Relaxed structures: PdNi5PtGe4

One point defect at a time was put into PdNi5PtGe4: Ni vacancy (next to 6 Ge, 4 Ni and 1 Pt); Pt-on-Ge antisite (7-fold site). The perfect cell has 33 atoms. Its lattice was held, and the atoms relaxed.

PdNi5PtGe4 (P3m1), relaxed in r2SCAN:
{"group": "P3m1", "cell": {"a": 3.924, "c": 11.171}, "sites": [["Ge", "1b", "1/3", "2/3", 0.2105], ["Ge", "1b", "1/3", "2/3", 0.7638], ["Ge", "1c", "2/3", "1/3", 0.0066], ["Ge", "1c", "2/3", "1/3", 0.4387], ["Ni", "1a", 0, 0, 0.1182], ["Ni", "1a", 0, 0, 0.352], ["Ni", "1a", 0, 0, 0.9032], ["Ni", "1c", "2/3", "1/3", 0.2282], ["Ni", "1c", "2/3", "1/3", 0.7982], ["Pd", "1b", "1/3", "2/3", 0.5172], ["Pt", "1a", 0, 0, 0.6633]]}

PdNi5PtGe4 (P3m1), relaxed in PBEsol:
{"group": "P3m1", "cell": {"a": 3.937, "c": 10.902}, "sites": [["Ge", "1b", "1/3", "2/3", 0.2331], ["Ge", "1b", "1/3", "2/3", 0.7856], ["Ge", "1c", "2/3", "1/3", 0.5554], ["Ge", "1c", "2/3", "1/3", 0.9945], ["Ni", "1a", 0, 0, 0.1005], ["Ni", "1a", 0, 0, 0.6438], ["Ni", "1a", 0, 0, 0.8808], ["Ni", "1c", "2/3", "1/3", 0.2084], ["Ni", "1c", "2/3", "1/3", 0.7705], ["Pd", "1b", "1/3", "2/3", 0.4852], ["Pt", "1a", 0, 0, 0.3421]]}

PdNi5PtGe4 (P3m1), relaxed in r2SCAN+rVV10:
{"group": "P3m1", "cell": {"a": 3.916, "c": 11.075}, "sites": [["Ge", "1b", "1/3", "2/3", 0.2348], ["Ge", "1b", "1/3", "2/3", 0.7885], ["Ge", "1c", "2/3", "1/3", 0.5596], ["Ge", "1c", "2/3", "1/3", 0.9936], ["Ni", "1a", 0, 0, 0.0981], ["Ni", "1a", 0, 0, 0.647], ["Ni", "1a", 0, 0, 0.8819], ["Ni", "1c", "2/3", "1/3", 0.2036], ["Ni", "1c", "2/3", "1/3", 0.7712], ["Pd", "1b", "1/3", "2/3", 0.4833], ["Pt", "1a", 0, 0, 0.3383]]}

A neutral Ni vacancy (next to 6 Ge, 4 Ni and 1 Pt) in PdNi5PtGe4 (P3m1), 33-atom cell, relaxed in r2SCAN:
{"group": "P31m", "cell": {"a": 6.796, "c": 11.171}, "sites": [["Ge", "3c", 0, 0.335, 0.9926], ["Ge", "3c", 0, 0.3355, 0.5618], ["Ge", "3c", 0, 0.6646, 0.7946], ["Ge", "3c", 0, 0.6656, 0.235], ["Ni", "1a", 0, 0, 0.646], ["Ni", "1a", 0, 0, 0.8878], ["Ni", "2b", "1/3", "2/3", 0.0972], ["Ni", "2b", "1/3", "2/3", 0.6479], ["Ni", "2b", "1/3", "2/3", 0.8811], ["Ni", "3c", 0, 0.3294, 0.7715], ["Ni", "3c", 0, 0.3311, 0.2], ["Pd", "3c", 0, 0.67, 0.4815], ["Pt", "1a", 0, 0, 0.3309], ["Pt", "2b", "1/3", "2/3", 0.3361]]}

A neutral Ni vacancy (next to 6 Ge, 4 Ni and 1 Pt) in PdNi5PtGe4 (P3m1), 33-atom cell, relaxed in PBEsol:
{"group": "P31m", "cell": {"a": 6.819, "c": 10.902}, "sites": [["Ge", "3c", 0, 0.333, 0.767], ["Ge", "3c", 0, 0.3354, 0.21], ["Ge", "3c", 0, 0.6631, 0.444], ["Ge", "3c", 0, 0.6653, 0.0058], ["Ni", "1a", 0, 0, 0.1126], ["Ni", "1a", 0, 0, 0.3561], ["Ni", "2b", "1/3", "2/3", 0.1204], ["Ni", "2b", "1/3", "2/3", 0.3565], ["Ni", "2b", "1/3", "2/3", 0.8996], ["Ni", "3c", 0, 0.6671, 0.7933], ["Ni", "3c", 0, 0.6706, 0.2293], ["Pd", "3c", 0, 0.3281, 0.5163], ["Pt", "1a", 0, 0, 0.6653], ["Pt", "2b", "1/3", "2/3", 0.6581]]}

A neutral Ni vacancy (next to 6 Ge, 4 Ni and 1 Pt) in PdNi5PtGe4 (P3m1), 33-atom cell, relaxed in r2SCAN+rVV10:
{"group": "P31m", "cell": {"a": 6.784, "c": 11.075}, "sites": [["Ge", "3c", 0, 0.3344, 0.7663], ["Ge", "3c", 0, 0.3355, 0.2064], ["Ge", "3c", 0, 0.6639, 0.4398], ["Ge", "3c", 0, 0.6661, 0.007], ["Ni", "1a", 0, 0, 0.1115], ["Ni", "1a", 0, 0, 0.3543], ["Ni", "2b", "1/3", "2/3", 0.1189], ["Ni", "2b", "1/3", "2/3", 0.3531], ["Ni", "2b", "1/3", "2/3", 0.9016], ["Ni", "3c", 0, 0.6689, 0.7984], ["Ni", "3c", 0, 0.6707, 0.2289], ["Pd", "3c", 0, 0.3292, 0.5181], ["Pt", "1a", 0, 0, 0.6683], ["Pt", "2b", "1/3", "2/3", 0.6621]]}

A neutral Pt-on-Ge antisite (7-fold site) in PdNi5PtGe4 (P3m1), 33-atom cell, relaxed in r2SCAN:
{"group": "P31m", "cell": {"a": 6.796, "c": 11.171}, "sites": [["Ge", "1a", 0, 0, 0.9868], ["Ge", "2b", "1/3", "2/3", 0.5719], ["Ge", "2b", "1/3", "2/3", 0.9974], ["Ge", "3c", 0, 0.3323, 0.7697], ["Ge", "3c", 0, 0.337, 0.2352], ["Ni", "1a", 0, 0, 0.1913], ["Ni", "1a", 0, 0, 0.762], ["Ni", "2b", "1/3", "2/3", 0.2081], ["Ni", "2b", "1/3", "2/3", 0.7867], ["Ni", "3c", 0, 0.6564, 0.099], ["Ni", "3c", 0, 0.6572, 0.6597], ["Ni", "3c", 0, 0.6785, 0.885], ["Pd", "3c", 0, 0.3708, 0.4782], ["Pt", "1a", 0, 0, 0.5352], ["Pt", "3c", 0, 0.6891, 0.3386]]}

A neutral Pt-on-Ge antisite (7-fold site) in PdNi5PtGe4 (P3m1), 33-atom cell, relaxed in PBEsol:
{"group": "P31m", "cell": {"a": 6.819, "c": 10.902}, "sites": [["Ge", "1a", 0, 0, 0.0145], ["Ge", "2b", "1/3", "2/3", 0.4322], ["Ge", "2b", "1/3", "2/3", 0.9991], ["Ge", "3c", 0, 0.6652, 0.7713], ["Ge", "3c", 0, 0.6672, 0.2315], ["Ni", "1a", 0, 0, 0.2384], ["Ni", "1a", 0, 0, 0.8069], ["Ni", "2b", "1/3", "2/3", 0.2151], ["Ni", "2b", "1/3", "2/3", 0.7791], ["Ni", "3c", 0, 0.3236, 0.1166], ["Ni", "3c", 0, 0.3383, 0.3465], ["Ni", "3c", 0, 0.3485, 0.8965], ["Pd", "3c", 0, 0.6303, 0.5215], ["Pt", "1a", 0, 0, 0.4695], ["Pt", "3c", 0, 0.3064, 0.6559]]}

A neutral Pt-on-Ge antisite (7-fold site) in PdNi5PtGe4 (P3m1), 33-atom cell, relaxed in r2SCAN+rVV10:
{"group": "P31m", "cell": {"a": 6.784, "c": 11.075}, "sites": [["Ge", "1a", 0, 0, 0.0137], ["Ge", "2b", "1/3", "2/3", 0.0015], ["Ge", "2b", "1/3", "2/3", 0.4289], ["Ge", "3c", 0, 0.6638, 0.7672], ["Ge", "3c", 0, 0.6674, 0.2309], ["Ni", "1a", 0, 0, 0.2376], ["Ni", "1a", 0, 0, 0.8086], ["Ni", "2b", "1/3", "2/3", 0.2137], ["Ni", "2b", "1/3", "2/3", 0.7882], ["Ni", "3c", 0, 0.3225, 0.1153], ["Ni", "3c", 0, 0.3409, 0.3419], ["Ni", "3c", 0, 0.3449, 0.8995], ["Pd", "3c", 0, 0.629, 0.5219], ["Pt", "1a", 0, 0, 0.4658], ["Pt", "3c", 0, 0.309, 0.6598]]}
